Relaxed structures: HgZn4S3Te2

One point defect at a time was put into HgZn4S3Te2: S vacancy (site 2 of 3); Zn vacancy (next to 4 S); Te interstitial. The perfect cell has 30 atoms. Its lattice was held, and the atoms relaxed.

HgZn4S3Te2 (Cm), relaxed in PBEsol:
{"group": "Cm", "cell": {"a": 13.318, "b": 4.067, "c": 9.929, "beta": 119.19}, "sites": [["Hg", "2a", 0.4209, 0, 0.6258], ["S", "2a", 0.0235, 0, 0.7919], ["S", "2a", 0.0895, 0.5, 0.1323], ["S", "2a", 0.3018, 0.5, 0.948], ["Te", "2a", 0.1924, 0, 0.5519], ["Te", "2a", 0.3911, 0, 0.3291], ["Zn", "2a", 0.0997, 0.5, 0.3713], ["Zn", "2a", 0.2083, 0, 0.8265], ["Zn", "2a", 0.2761, 0.5, 0.1662], ["Zn", "2a", 0.4966, 0.5, 0.0071]]}

A neutral S vacancy (site 2 of 3) in HgZn4S3Te2 (Cm), 30-atom cell, relaxed in PBEsol:
29
Lattice="6.659 -6.1001 0.0004 6.659 6.1001 0.0004 -4.8425 0 8.6679" pbc="T T T"
Zn 6.861 1.529 0.211
S 9.153 -2.051 0.305
S 2.3 -0.007 0.413
S 9.088 1.985 0.472
Zn 3.045 -1.999 1.494
Zn 9.747 -0.101 1.51
Zn 2.966 2.044 1.495
S 12.048 -0.093 1.695
S 5.358 -2.067 1.772
S 5.303 2.041 1.783
Hg 6.011 -4.194 3.167
Hg 5.968 -0.027 3.223
Hg 5.798 4.049 3.365
Te 1.865 -1.965 3.857
Te 8.643 -0.023 3.93
Te 1.958 2.285 3.991
Zn 2.366 -3.995 5.383
Zn 2.273 0.113 5.36
Te 4.969 -3.983 5.791
Te 4.854 0.02 5.768
Te 4.594 4.116 5.875
Zn 1.829 4.357 6.064
Zn 6.021 -1.914 7.086
Zn -1.107 0.024 7.212
Zn 5.574 2.081 7.151
S 1.248 -4.061 7.423
S 1.245 -0.098 7.457
Zn 8.443 -0.102 8.353
Zn 1.949 -2.106 8.572

A neutral Zn vacancy (next to 4 S) in HgZn4S3Te2 (Cm), 30-atom cell, relaxed in PBEsol:
29
Lattice="6.659 -6.1001 0.0004 6.659 6.1001 0.0004 -4.8425 0 8.6679" pbc="T T T"
S 2.43 0 0.429
S 9.051 -2.051 0.474
S 9.051 2.051 0.474
Zn 3.097 -1.955 1.46
Zn 9.733 0 1.534
Zn 3.097 1.955 1.46
S 12.009 0 1.657
S 5.389 -2.044 1.857
S 5.389 2.044 1.857
Hg 5.862 -4.208 3.158
Hg 5.888 0 3.248
Hg 5.862 4.208 3.158
Te 1.913 -2.035 3.86
Te 8.584 0 3.941
Te 1.913 2.035 3.86
Zn 2.297 0 5.44
Zn 2.217 -4.03 5.534
Zn 2.217 4.03 5.534
Te 4.828 -4.096 5.758
Te 4.874 0 5.835
Te 4.828 4.096 5.758
Zn 5.627 -2.089 7.278
Zn -1.029 0 7.302
Zn 5.627 2.089 7.278
S 1.225 -3.979 7.548
S 1.291 0 7.507
S 1.225 3.979 7.548
Zn 1.885 -2.037 8.588
Zn 1.885 2.037 8.588

A neutral Zn vacancy (next to 4 S) in HgZn4S3Te2 (Cm), 30-atom cell, relaxed in r2SCAN:
29
Lattice="6.7077 -6.1472 0.0007 6.7077 6.1472 0.0007 -4.8776 0 8.7354" pbc="T T T"
S 2.482 0 0.438
S 9.118 -2.066 0.477
S 9.118 2.066 0.477
Zn 3.121 -1.972 1.474
Zn 3.121 1.972 1.474
Zn 9.787 0 1.551
S 12.067 0 1.695
S 5.427 -2.063 1.864
S 5.427 2.063 1.864
Hg 5.902 -4.245 3.195
Hg 5.902 4.245 3.195
Hg 5.911 0 3.27
Te 1.927 -2.046 3.89
Te 1.927 2.046 3.89
Te 8.631 0 3.973
Zn 2.321 0 5.482
Zn 2.243 -4.061 5.565
Zn 2.243 4.061 5.565
Te 4.867 -4.124 5.818
Te 4.867 4.124 5.818
Te 4.914 0 5.886
Zn 5.671 -2.099 7.343
Zn 5.671 2.099 7.343
Zn -1.026 0 7.359
S 1.231 -3.979 7.576
S 1.308 0 7.56
S 1.231 3.979 7.576
Zn 1.901 -2.052 8.657
Zn 1.901 2.052 8.657

A neutral Te interstitial in HgZn4S3Te2 (Cm), 30-atom cell, relaxed in PBEsol (doubtful: the result may have an error that comes from the set-up or the analysis):
31
Lattice="6.659 -6.1001 0.0004 6.659 6.1001 0.0004 -4.8425 0 8.6679" pbc="T T T"
Zn 6.739 2.041 0.028
S 8.972 -2.086 0.461
S 2.368 0.045 0.561
S 8.954 2.106 0.71
Zn 9.713 -0.046 1.401
S 5.277 -2.422 1.619
Zn 3.012 -1.924 1.647
Zn 2.999 2.075 1.594
S 11.991 0.155 1.707
S 5.263 2.514 1.719
Hg 6.639 -0.947 2.945
Hg 6.063 4.528 3.317
Hg 5.826 -4.179 3.554
Te 9.016 -0.143 3.948
Te 5.317 1.203 4.03
Te 1.9 1.927 3.989
Te 2.004 -2.064 4.052
Zn 7.722 1.823 5.058
Zn 2.475 3.908 5.536
Zn 2.27 -0.043 5.664
Te 4.512 -4.07 5.921
Te 5.013 4.072 5.958
Te 4.758 -0.083 6.458
Zn 5.731 -2.317 7.327
Zn -1.134 0.106 7.308
S 1.227 -4.143 7.382
S 1.357 4.042 7.52
Zn 5.571 2.103 7.582
S 1.171 0.026 7.675
Zn 1.873 -2.12 8.453
Zn -4.736 0.011 8.558

A neutral Te interstitial in HgZn4S3Te2 (Cm), 30-atom cell, relaxed in r2SCAN (doubtful: the result may have an error that comes from the set-up or the analysis):
31
Lattice="6.7077 -6.1472 0.0007 6.7077 6.1472 0.0007 -4.8776 0 8.7354" pbc="T T T"
Zn 6.781 2.064 0.026
S 9.031 -2.1 0.475
S 2.387 0.043 0.576
S 9.016 2.11 0.704
Zn 9.786 -0.048 1.427
S 5.31 -2.434 1.632
Zn 3.023 2.094 1.61
Zn 3.027 -1.956 1.653
S 12.078 0.146 1.714
S 5.298 2.528 1.72
Hg 6.675 -0.95 2.953
Hg 6.097 4.58 3.366
Hg 5.852 -4.223 3.597
Te 9.058 -0.162 3.973
Te 5.379 1.218 4.047
Te 1.903 1.947 4.019
Te 2.007 -2.074 4.072
Zn 7.808 1.839 5.096
Zn 2.492 3.934 5.577
Zn 2.291 -0.039 5.697
Te 4.597 -4.1 6.004
Te 5.035 4.115 6.032
Te 4.801 -0.077 6.471
S 1.224 -4.18 7.437
Zn 5.774 -2.3 7.397
Zn -1.124 0.099 7.389
Zn 5.6 2.11 7.627
S 1.37 4.082 7.57
S 1.198 0.019 7.729
Zn 1.882 -2.152 8.521
Zn -4.766 0.013 8.623
